Relaxed structures: GaAl2P3

Films of GaAl2P3 with (10-10) faces were cut to different thicknesses. Each has the bulk's composition, and bare surfaces. Indices refer to the conventional cell of the ordered crystal (P31m). On the hexagonal axes of the simpler crystal in which Al and Ga aren't told apart, (10-10) is of the type {11-20}. The in-plane lattice was held at the bulk's, and all atoms relaxed.

GaAl2P3 (P31m), relaxed in HSE06:
{"group": "P31m", "cell": {"a": 6.689, "c": 6.348}, "sites": [["Al", "1a", 0, 0, 0.0002], ["Al", "3c", 0, 0.3334, 0.4997], ["Ga", "2b", "1/3", "2/3", 0.0009], ["P", "1a", 0, 0, 0.3745], ["P", "2b", "1/3", "2/3", 0.3754], ["P", "3c", 0, 0.3333, 0.8745]]}

GaAl2P3 (P31m), relaxed in r2SCAN+D3(BJ)-ATM:
{"group": "P31m", "cell": {"a": 6.661, "c": 6.33}, "sites": [["Al", "1a", 0, 0, 0.0005], ["Al", "3c", 0, 0.3335, 0.4998], ["Ga", "2b", "1/3", "2/3", 0.0011], ["P", "1a", 0, 0, 0.3746], ["P", "2b", "1/3", "2/3", 0.3747], ["P", "3c", 0, 0.3339, 0.8745]]}

The (10-10) surface of GaAl2P3 (P31m), 5.8 Å film, relaxed in HSE06:
12
Lattice="6.6891 0 0 0 6.3481 0 0 0 16.8634" pbc="T T F"
P 6.566 2.348 6.339
P 2.352 5.518 6.337
Ga 0.335 0.152 6.852
Al 1.898 3.32 6.859
P 3.343 2.288 8.432
Al 5.638 3.04 8.432
P 5.573 5.465 8.432
Al 3.28 6.205 8.432
Ga 0.335 0.152 10.011
Al 1.898 3.32 10.004
P 6.566 2.348 10.524
P 2.352 5.518 10.527

The (10-10) surface of GaAl2P3 (P31m), 5.8 Å film, relaxed in PBEsol:
12
Lattice="6.6724 0 0 0 6.3344 0 0 0 16.8634" pbc="T T F"
P 6.542 2.339 6.326
P 2.349 5.514 6.324
Ga 0.341 0.157 6.871
Al 1.886 3.317 6.875
P 3.344 2.277 8.432
Al 5.64 3.025 8.432
P 5.557 5.448 8.432
Al 3.257 6.185 8.432
Ga 0.341 0.157 9.992
Al 1.886 3.317 9.988
P 6.542 2.339 10.537
P 2.349 5.514 10.54

The (10-10) surface of GaAl2P3 (P31m), 5.8 Å film, relaxed in r2SCAN:
12
Lattice="6.6834 0 0 0 6.3509 0 0 0 16.8634" pbc="T T F"
P 6.565 2.342 6.342
P 2.342 5.522 6.34
Ga 0.332 0.153 6.856
Al 1.901 3.32 6.854
P 3.342 2.292 8.432
Al 5.633 3.045 8.432
P 5.567 5.468 8.432
Al 3.277 6.215 8.432
Ga 0.332 0.153 10.007
Al 1.901 3.32 10.01
P 6.565 2.342 10.521
P 2.342 5.522 10.524

The (10-10) surface of GaAl2P3 (P31m), 5.8 Å film, relaxed in r2SCAN+D3(BJ)-ATM:
12
Lattice="6.661 0 0 0 6.3303 0 0 0 16.8634" pbc="T T F"
P 6.535 2.337 6.34
P 2.343 5.507 6.338
Ga 0.331 0.152 6.854
Al 1.894 3.308 6.852
P 3.328 2.283 8.432
Al 5.614 3.033 8.432
P 5.551 5.449 8.432
Al 3.267 6.193 8.432
Ga 0.331 0.152 10.009
Al 1.894 3.308 10.011
P 6.535 2.337 10.523
P 2.343 5.507 10.526

The (10-10) surface of GaAl2P3 (P31m), 11.6 Å film, relaxed in HSE06:
24
Lattice="6.6891 0 0 0 6.3481 0 0 0 22.6414" pbc="T T F"
P 6.596 2.384 6.334
P 2.322 5.557 6.337
Ga 0.345 0.212 6.936
Al 1.88 3.384 6.946
Al 5.6 3.11 8.34
Al 3.318 6.283 8.344
P 3.354 2.328 8.426
P 5.564 5.503 8.426
P 6.686 2.339 10.326
P 2.236 5.505 10.329
Al 2.239 3.119 10.383
Ga 6.684 6.301 10.383
P 3.341 2.339 12.316
Al 5.583 3.119 12.259
P 5.581 5.505 12.313
Ga 3.34 6.301 12.258
P 0.009 2.328 14.216
P 2.219 5.503 14.216
Al 2.255 3.11 14.301
Al 6.663 6.283 14.297
Ga 3.689 0.212 15.705
Al 5.224 3.384 15.695
P 3.251 2.384 16.308
P 5.667 5.557 16.305

The (10-10) surface of GaAl2P3 (P31m), 11.6 Å film, relaxed in PBEsol:
24
Lattice="6.6724 0 0 0 6.3344 0 0 0 22.6414" pbc="T T F"
P 6.572 2.376 6.328
P 2.319 5.554 6.337
Ga 0.353 0.221 6.966
Al 1.862 3.386 6.976
Al 5.593 3.1 8.344
P 3.351 2.321 8.434
P 5.552 5.491 8.434
Al 3.304 6.266 8.355
P 0 2.324 10.324
P 2.226 5.492 10.337
Al 2.237 3.108 10.388
Ga 6.666 6.285 10.384
P 3.337 2.324 12.318
Al 5.573 3.108 12.254
P 5.562 5.492 12.304
Ga 3.33 6.285 12.257
P 0.014 2.321 14.207
P 2.216 5.491 14.207
Al 2.257 3.1 14.297
Al 6.64 6.266 14.287
Ga 3.689 0.221 15.675
Al 5.198 3.386 15.665
P 3.236 2.376 16.314
P 5.655 5.554 16.305

The (10-10) surface of GaAl2P3 (P31m), 11.6 Å film, relaxed in r2SCAN:
24
Lattice="6.6834 0 0 0 6.3509 0 0 0 22.6414" pbc="T T F"
P 6.593 2.375 6.339
P 2.315 5.559 6.345
Ga 0.342 0.209 6.94
Al 1.884 3.38 6.936
Al 5.596 3.113 8.343
Al 3.316 6.29 8.349
P 3.352 2.332 8.425
P 5.561 5.507 8.428
P 6.68 2.338 10.328
P 2.233 5.51 10.335
Al 2.236 3.123 10.383
Ga 6.679 6.308 10.383
P 3.338 2.338 12.314
Al 5.578 3.123 12.258
P 5.574 5.51 12.307
Ga 3.337 6.308 12.258
P 0.01 2.332 14.217
P 2.219 5.507 14.213
Al 2.254 3.113 14.299
Al 6.657 6.29 14.292
Ga 3.683 0.209 15.701
Al 5.225 3.38 15.705
P 3.251 2.375 16.302
P 5.656 5.559 16.297

The (10-10) surface of GaAl2P3 (P31m), 11.6 Å film, relaxed in r2SCAN+D3(BJ)-ATM:
24
Lattice="6.661 0 0 0 6.3303 0 0 0 22.6414" pbc="T T F"
P 6.564 2.37 6.344
P 2.314 5.544 6.35
Ga 0.341 0.209 6.949
Al 1.876 3.369 6.945
Al 5.577 3.102 8.35
P 3.338 2.323 8.435
P 5.544 5.488 8.438
Al 3.305 6.268 8.357
P 6.657 2.329 10.33
P 2.226 5.491 10.337
Al 2.228 3.112 10.387
Ga 6.658 6.287 10.387
P 3.326 2.329 12.312
Al 5.558 3.112 12.254
P 5.556 5.491 12.304
Ga 3.327 6.287 12.254
P 0.008 2.323 14.207
P 2.214 5.488 14.203
Al 2.246 3.102 14.291
Al 6.636 6.268 14.284
Ga 3.672 0.209 15.693
Al 5.207 3.369 15.697
P 3.233 2.37 16.297
P 5.644 5.544 16.291

The (10-10) surface of GaAl2P3 (P31m), 17.3 Å film, relaxed in HSE06:
36
Lattice="6.6891 0 0 0 6.3481 0 0 0 28.4193" pbc="T T F"
P 6.593 2.4 6.329
P 2.323 5.574 6.331
Ga 0.344 0.228 6.927
Al 1.879 3.4 6.935
Al 5.6 3.125 8.338
Al 3.316 6.297 8.341
P 3.353 2.344 8.413
P 5.563 5.519 8.415
P 6.682 2.358 10.328
P 2.239 5.523 10.331
Al 2.234 3.137 10.364
Ga 0 6.321 10.366
P 3.35 2.348 12.285
Al 5.581 3.137 12.27
P 5.572 5.517 12.286
Ga 3.34 6.318 12.271
P 0.001 2.347 14.21
Al 2.229 3.142 14.21
P 2.232 5.519 14.21
Al 0.004 6.32 14.21
P 3.35 2.348 16.134
Al 5.581 3.137 16.149
P 5.572 5.517 16.133
Ga 3.34 6.318 16.148
P 6.682 2.358 18.091
Al 2.234 3.137 18.056
P 2.239 5.523 18.089
Ga 0 6.321 18.053
P 3.353 2.344 20.006
P 5.563 5.519 20.004
Al 5.6 3.125 20.081
Al 3.316 6.297 20.078
Ga 0.344 0.228 21.493
Al 1.879 3.4 21.484
P 6.593 2.4 22.09
P 2.323 5.574 22.088

The (10-10) surface of GaAl2P3 (P31m), 17.3 Å film, relaxed in PBEsol:
36
Lattice="6.6724 0 0 0 6.3344 0 0 0 28.4193" pbc="T T F"
P 6.568 2.393 6.331
P 2.319 5.572 6.339
Ga 0.352 0.238 6.964
Al 1.86 3.403 6.971
Al 5.593 3.116 8.35
P 3.35 2.337 8.426
P 5.551 5.507 8.433
Al 3.302 6.281 8.36
P 6.667 2.345 10.334
P 2.229 5.511 10.347
Al 2.23 3.128 10.373
Ga 6.672 6.306 10.376
P 3.344 2.335 12.291
Al 5.569 3.129 12.272
P 5.554 5.506 12.286
Ga 3.331 6.303 12.276
P 0.002 2.343 14.21
Al 2.227 3.134 14.21
P 2.233 5.509 14.21
Al 0.005 6.306 14.21
P 3.344 2.335 16.129
Al 5.569 3.129 16.148
P 5.554 5.506 16.133
Ga 3.331 6.303 16.143
Al 2.23 3.128 18.046
Ga 6.672 6.306 18.044
P 6.667 2.345 18.085
P 2.229 5.511 18.072
P 3.35 2.337 19.993
P 5.551 5.507 19.987
Al 5.593 3.116 20.07
Al 3.302 6.281 20.059
Al 1.86 3.403 21.448
Ga 0.352 0.238 21.455
P 6.568 2.393 22.089
P 2.319 5.572 22.081

The (10-10) surface of GaAl2P3 (P31m), 17.3 Å film, relaxed in r2SCAN:
36
Lattice="6.6834 0 0 0 6.3509 0 0 0 28.4193" pbc="T T F"
P 6.59 2.391 6.336
P 2.315 5.575 6.342
Ga 0.341 0.224 6.933
Al 1.883 3.395 6.928
Al 5.596 3.128 8.342
Al 3.314 6.304 8.349
P 3.351 2.346 8.414
P 5.56 5.522 8.421
P 6.676 2.356 10.331
P 2.236 5.527 10.339
Al 2.231 3.141 10.366
Ga 0 6.327 10.37
P 3.347 2.347 12.286
Al 5.576 3.141 12.27
P 5.565 5.522 12.285
Ga 3.337 6.323 12.273
P 0.001 2.35 14.21
Al 2.229 3.145 14.21
P 2.233 5.524 14.21
Al 0.004 6.327 14.21
P 3.347 2.347 16.133
Al 5.576 3.141 16.149
P 5.565 5.522 16.135
Ga 3.337 6.323 16.146
Ga 0 6.327 18.049
P 6.676 2.356 18.089
Al 2.231 3.141 18.053
P 2.236 5.527 18.081
P 3.351 2.346 20.005
P 5.56 5.522 19.998
Al 5.596 3.128 20.078
Al 3.314 6.304 20.071
Ga 0.341 0.224 21.486
Al 1.883 3.395 21.492
P 6.59 2.391 22.083
P 2.315 5.575 22.078

The (10-10) surface of GaAl2P3 (P31m), 17.3 Å film, relaxed in r2SCAN+D3(BJ)-ATM:
36
Lattice="6.661 0 0 0 6.3303 0 0 0 28.4193" pbc="T T F"
P 6.561 2.386 6.351
P 2.314 5.561 6.357
Al 1.876 3.385 6.946
Ga 0.34 0.224 6.952
P 3.338 2.338 8.433
Al 5.577 3.116 8.359
P 5.543 5.504 8.441
Al 3.303 6.282 8.367
P 6.653 2.348 10.343
Al 2.223 3.13 10.38
P 2.228 5.509 10.351
Ga 0.001 6.306 10.384
P 3.336 2.338 12.293
Al 5.556 3.13 12.276
P 5.547 5.503 12.291
Ga 3.327 6.303 12.28
P 0 2.342 14.21
Al 2.221 3.135 14.21
P 2.226 5.505 14.21
Al 0.005 6.306 14.21
P 3.336 2.338 16.127
Al 5.556 3.13 16.143
P 5.547 5.503 16.128
Ga 3.327 6.303 16.14
Al 2.223 3.13 18.04
Ga 0.001 6.306 18.036
P 6.653 2.348 18.077
P 2.228 5.509 18.068
P 3.338 2.338 19.986
P 5.543 5.504 19.979
Al 5.577 3.116 20.06
Al 3.303 6.282 20.053
Ga 0.34 0.224 21.468
Al 1.876 3.385 21.474
P 6.561 2.386 22.068
P 2.314 5.561 22.062
